Relaxed structures: TaIrO4

In TaIrO4, every Ir atom was replaced by Ti, Nb, Mo or Ru. Each began in the structure of TaIrO4, and the atoms and the lattice relaxed within its symmetry.

TaTiO4 (P21/c), spin-polarized, unstable to distortion according to a learned potential, relaxed in PBE (VASP):
{"group": "P2_1/c", "cell": {"a": 5.02, "b": 5.016, "c": 5.044, "beta": 93.04}, "sites": [["O", "4e", 0.1533, 0.1605, 0.6706], ["O", "4e", 0.3402, 0.662, 0.6474], ["Ta", "2a", 0, 0, 0], ["Ti", "2d", 0.5, 0, 0.5]]}

TaNbO4 (P21/c), held on the lattice of TaIrO4, relaxed in PBE (VASP):
{"group": "P2_1/c", "cell": {"a": 5.037, "b": 4.998, "c": 5.015, "beta": 90.2}, "sites": [["Nb", "2d", 0.5, 0, 0.5], ["O", "4e", 0.1509, 0.1548, 0.6581], ["O", "4e", 0.3424, 0.6516, 0.6492], ["Ta", "2a", 0, 0, 0]]}
